Relaxed structures: Ge2SSe

The amount of Cl in Ge2SSe was varied, by putting it in place of one S atom in cells of 32 and 16 atoms. In each cell the atoms and the lattice relaxed.

Ge2SSe (Pmn21), relaxed in r2SCAN+rVV10 (VASP):
{"group": "Pmn2_1", "cell": {"a": 3.706, "b": 10.733, "c": 4.485}, "sites": [["Ge", "2a", 0, 0.1294, 0.3863], ["Ge", "2a", 0, 0.623, 0.1292], ["S", "2a", 0, 0.4058, 0.98], ["Se", "2a", 0, 0.8949, 0.5045]]}

Cl substituting for S in Ge2SSe (Pmn21), 12.5% Cl, relaxed in r2SCAN+rVV10 (VASP):
32
Lattice="0 0.0056 8.9703 7.3846 0.0028 4.4851 0 10.7714 0.0063" pbc="T T T"
Ge 0.007 1.376 1.728
Cl 1.846 6.423 2.079
Se 0.003 9.636 2.26
Se 3.689 9.636 2.26
Ge 1.846 3.595 3.12
Ge 1.846 9.357 3.969
Ge 5.551 9.388 3.964
Se 1.846 1.21 4.527
Se 5.546 1.157 4.506
S 3.718 4.334 4.485
Ge 7.224 6.753 4.94
Ge 0.038 6.707 5.033
Ge 3.654 6.707 5.033
Ge 3.727 1.458 6.255
S 5.517 6.426 6.631
S 1.846 6.438 6.652
Se 0.001 9.691 6.717
Se 3.691 9.691 6.717
Ge 1.846 4.105 7.314
Ge 5.548 4.053 7.32
Ge 1.846 9.391 8.44
Ge 5.526 9.39 8.449
S 3.707 4.413 8.893
Se 1.846 1.144 8.973
Se 5.53 1.16 8.991
S 7.359 4.337 8.97
Ge 3.853 6.756 9.425
Ge 3.685 1.381 10.698
Ge 7.349 1.461 10.741
S 5.56 6.429 11.116
Ge 5.528 4.056 11.805
S 7.37 4.416 13.378

Cl substituting for S in Ge2SSe (Pmn21), 25% Cl, relaxed in r2SCAN+rVV10 (VASP):
16
Lattice="-3.6964 -0.057 -4.4685 3.6964 -0.057 -4.4685 0 -10.773 -0.1409" pbc="T T T"
Ge -0.221 -4.139 -8.632
Ge 0.035 -9.444 -7.327
Se -0.011 -1.186 -6.709
Ge -1.848 -6.76 -6.165
Ge 1.848 -7.216 -5.94
Ge -1.848 -1.451 -4.968
Ge 1.848 -1.522 -4.996
Se -1.848 -9.678 -4.604
Se 1.848 -9.587 -4.557
S -3.69 -6.454 -4.556
S -0.007 -6.454 -4.556
Ge 0.221 -4.082 -4.163
Ge -0.035 -9.387 -2.858
S 1.848 -4.356 -2.401
Cl -1.848 -4.307 -2.419
Se 0.011 -1.129 -2.241
